Relaxed structures: Sn5S2Se3

In Sn5S2Se3, one S atom in 6 was replaced by As or Sb. All runs used one cell of 30 atoms, in which the atoms and the lattice relaxed.

Sn5S2Se3 (C2/m), relaxed in PBE (Quantum ESPRESSO):
{"group": "C2/m", "cell": {"a": 7.3, "b": 4.231, "c": 17.407, "beta": 97.87}, "sites": [["S", "4i", 0.1004, 0, 0.3015], ["Se", "2d", 0, 0.5, 0.5], ["Se", "4i", 0.2007, 0.5, 0.1032], ["Sn", "2a", 0, 0, 0], ["Sn", "4i", 0.0986, 0.5, 0.7937], ["Sn", "4i", 0.2007, 0, 0.6033]]}

As substituting for S in Sn5S2Se3 (C2/m), 1 in 6, relaxed in PBE (Quantum ESPRESSO):
30
Lattice="0.0239 -7.2833 -0.0091 -6.3195 -3.6209 0.0091 2.1517 -1.2423 -17.2873" pbc="T T T"
Sn -4.162 -4.866 -17.23
Se -4.165 -7.259 -15.522
Se 0.085 -7.319 -15.53
Se -2.091 -3.667 -15.522
Sn -4.15 -9.735 -13.715
Sn -2.079 -6.069 -13.703
Sn 0.06 -2.443 -13.715
S -2.061 -8.502 -12.065
As -4.182 -4.855 -12.068
S 0.037 -4.868 -12.065
Sn -4.17 -7.264 -10.453
Sn 0.063 -7.306 -10.474
Sn -2.09 -3.661 -10.453
Se -4.174 -9.74 -8.596
Se -2.114 -6.049 -8.607
Se 0.053 -2.42 -8.596
Sn -2.056 -8.493 -6.87
Sn 0.032 -4.877 -6.87
Sn -4.196 -4.847 -6.928
S -4.205 -7.329 -5.17
S 0.006 -7.273 -5.211
S -2.051 -3.598 -5.17
Sn -4.174 -9.692 -3.583
Sn -2.077 -6.07 -3.574
Sn 0.011 -2.443 -3.583
Se -2.093 -8.498 -1.801
Se -4.185 -4.853 -1.751
Se 0.017 -4.843 -1.801
Sn -4.188 -7.256 -0.013
Sn -2.106 -3.649 -0.013

Sb substituting for S in Sn5S2Se3 (C2/m), 1 in 6, relaxed in PBE (Quantum ESPRESSO):
30
Lattice="0.0337 -7.3504 -0.0336 -6.3825 -3.646 0.0336 2.2761 -1.3141 -17.4385" pbc="T T T"
Sn 2.29 -8.653 -17.406
Sn -1.989 -8.604 -17.409
Sn 0.108 -4.972 -17.409
Se 0.277 -7.491 -15.77
Se -4.023 -7.396 -15.798
Se -1.956 -3.814 -15.798
Sn -1.94 -6.211 -13.863
Sn -4.215 -9.681 -13.768
Sn -0.072 -2.505 -13.768
S -1.907 -8.626 -12.277
S 0.168 -5.032 -12.277
Sb -4.106 -4.961 -12.224
Sn 0.02 -7.343 -10.505
Sn -4.233 -7.308 -10.299
Sn -2.136 -3.676 -10.299
Se -4.12 -9.922 -8.677
Se -2.053 -6.146 -8.737
Se 0.184 -2.467 -8.677
Sn -2.105 -8.561 -6.814
Sn -4.283 -4.858 -6.843
Sn 0.013 -4.893 -6.814
S 0.125 -7.403 -5.373
S -4.15 -7.496 -5.298
S -1.932 -3.654 -5.298
Sn -4.245 -9.753 -3.548
Sn -2.115 -6.11 -3.524
Sn -0.024 -2.444 -3.548
Se -2.025 -8.613 -1.946
Se -4.121 -4.952 -1.857
Se 0.098 -4.936 -1.946
